Relaxed structures: Ti5W4Al

In Ti5W4Al, every W atom was replaced by Nb or Mo. Each began in the structure of Ti5W4Al, and the atoms and the lattice relaxed within its symmetry.

Ti5W4Al (P4/mmm), relaxed in r2SCAN+SOC:
{"group": "P4/mmm", "cell": {"a": 3.203, "c": 15.573}, "sites": [["Al", "1d", 0.5, 0.5, 0.5], ["Ti", "1a", 0, 0, 0], ["Ti", "2g", 0, 0, 0.2021], ["Ti", "2g", 0, 0, 0.3948], ["W", "2h", 0.5, 0.5, 0.0987], ["W", "2h", 0.5, 0.5, 0.3029]]}

Ti5W4Al (P4/mmm), relaxed in HSE06:
{"group": "P4/mmm", "cell": {"a": 3.2, "c": 15.567}, "sites": [["Al", "1d", 0.5, 0.5, 0.5], ["Ti", "1a", 0, 0, 0], ["Ti", "2g", 0, 0, 0.2023], ["Ti", "2g", 0, 0, 0.3936], ["W", "2h", 0.5, 0.5, 0.0966], ["W", "2h", 0.5, 0.5, 0.3039]]}

Ti5W4Al (P4/mmm), relaxed in HSE12:
{"group": "P4/mmm", "cell": {"a": 3.228, "c": 15.345}, "sites": [["Al", "1d", 0.5, 0.5, 0.5], ["Ti", "1a", 0, 0, 0], ["Ti", "2g", 0, 0, 0.2008], ["Ti", "2g", 0, 0, 0.393], ["W", "2h", 0.5, 0.5, 0.094], ["W", "2h", 0.5, 0.5, 0.3029]]}

Ti5Nb4Al (P4/mmm), relaxed in PBEsol:
{"group": "P4/mmm", "cell": {"a": 3.248, "c": 15.78}, "sites": [["Al", "1d", 0.5, 0.5, 0.5], ["Nb", "2h", 0.5, 0.5, 0.0998], ["Nb", "2h", 0.5, 0.5, 0.3041], ["Ti", "1a", 0, 0, 0], ["Ti", "2g", 0, 0, 0.2046], ["Ti", "2g", 0, 0, 0.4002]]}

Ti5Nb4Al (P4/mmm), relaxed in r2SCAN+SOC:
{"group": "P4/mmm", "cell": {"a": 3.282, "c": 15.945}, "sites": [["Al", "1d", 0.5, 0.5, 0.5], ["Nb", "2h", 0.5, 0.5, 0.0997], ["Nb", "2h", 0.5, 0.5, 0.3041], ["Ti", "1a", 0, 0, 0], ["Ti", "2g", 0, 0, 0.2046], ["Ti", "2g", 0, 0, 0.4005]]}

Ti5Nb4Al (P4/mmm), relaxed in HSE06 (doubtful: it relaxed to a cell whose proportions differ from the given one's by over 8%):
{"group": "P4/mmm", "cell": {"a": 3.425, "c": 14.709}, "sites": [["Al", "1d", 0.5, 0.5, 0.5], ["Nb", "2h", 0.5, 0.5, 0.0962], ["Nb", "2h", 0.5, 0.5, 0.2944], ["Ti", "1a", 0, 0, 0], ["Ti", "2g", 0, 0, 0.1965], ["Ti", "2g", 0, 0, 0.3955]]}

Ti5Nb4Al (P4/mmm), relaxed in HSE12 (doubtful: it relaxed to a cell whose proportions differ from the given one's by over 8%):
{"group": "P4/mmm", "cell": {"a": 3.431, "c": 14.653}, "sites": [["Al", "1d", 0.5, 0.5, 0.5], ["Nb", "2h", 0.5, 0.5, 0.0968], ["Nb", "2h", 0.5, 0.5, 0.2936], ["Ti", "1a", 0, 0, 0], ["Ti", "2g", 0, 0, 0.1966], ["Ti", "2g", 0, 0, 0.3952]]}

Ti5Mo4Al (P4/mmm), relaxed in r2SCAN+SOC:
{"group": "P4/mmm", "cell": {"a": 3.204, "c": 15.47}, "sites": [["Al", "1d", 0.5, 0.5, 0.5], ["Mo", "2h", 0.5, 0.5, 0.099], ["Mo", "2h", 0.5, 0.5, 0.303], ["Ti", "1a", 0, 0, 0], ["Ti", "2g", 0, 0, 0.2016], ["Ti", "2g", 0, 0, 0.3927]]}

Ti5Mo4Al (P4/mmm), relaxed in HSE12:
{"group": "P4/mmm", "cell": {"a": 3.224, "c": 15.161}, "sites": [["Al", "1d", 0.5, 0.5, 0.5], ["Mo", "2h", 0.5, 0.5, 0.0951], ["Mo", "2h", 0.5, 0.5, 0.3029], ["Ti", "1a", 0, 0, 0], ["Ti", "2g", 0, 0, 0.2001], ["Ti", "2g", 0, 0, 0.3906]]}

Ti5Nb4Al (P4/mmm), held on the lattice of Ti5W4Al, relaxed in r2SCAN:
{"group": "P4/mmm", "cell": {"a": 3.202, "c": 15.568}, "sites": [["Al", "1d", 0.5, 0.5, 0.5], ["Nb", "2h", 0.5, 0.5, 0.1], ["Nb", "2h", 0.5, 0.5, 0.3048], ["Ti", "1a", 0, 0, 0], ["Ti", "2g", 0, 0, 0.2051], ["Ti", "2g", 0, 0, 0.4021]]}

Ti5Nb4Al (P4/mmm), held on the lattice of Ti5W4Al, relaxed in PBEsol:
{"group": "P4/mmm", "cell": {"a": 3.178, "c": 15.464}, "sites": [["Al", "1d", 0.5, 0.5, 0.5], ["Nb", "2h", 0.5, 0.5, 0.1], ["Nb", "2h", 0.5, 0.5, 0.3047], ["Ti", "1a", 0, 0, 0], ["Ti", "2g", 0, 0, 0.205], ["Ti", "2g", 0, 0, 0.4016]]}

Ti5Nb4Al (P4/mmm), held on the lattice of Ti5W4Al, relaxed in r2SCAN+SOC:
{"group": "P4/mmm", "cell": {"a": 3.203, "c": 15.571}, "sites": [["Al", "1d", 0.5, 0.5, 0.5], ["Nb", "2h", 0.5, 0.5, 0.1], ["Nb", "2h", 0.5, 0.5, 0.3047], ["Ti", "1a", 0, 0, 0], ["Ti", "2g", 0, 0, 0.2051], ["Ti", "2g", 0, 0, 0.4021]]}

Ti5Nb4Al (P4/mmm), held on the lattice of Ti5W4Al, relaxed in HSE06:
{"group": "P4/mmm", "cell": {"a": 3.199, "c": 15.578}, "sites": [["Al", "1d", 0.5, 0.5, 0.5], ["Nb", "2h", 0.5, 0.5, 0.0992], ["Nb", "2h", 0.5, 0.5, 0.3044], ["Ti", "1a", 0, 0, 0], ["Ti", "2g", 0, 0, 0.2053], ["Ti", "2g", 0, 0, 0.4011]]}

Ti5Nb4Al (P4/mmm), held on the lattice of Ti5W4Al, relaxed in HSE12:
{"group": "P4/mmm", "cell": {"a": 3.227, "c": 15.359}, "sites": [["Al", "1d", 0.5, 0.5, 0.5], ["Nb", "2h", 0.5, 0.5, 0.0986], ["Nb", "2h", 0.5, 0.5, 0.3029], ["Ti", "1a", 0, 0, 0], ["Ti", "2g", 0, 0, 0.2036], ["Ti", "2g", 0, 0, 0.4004]]}
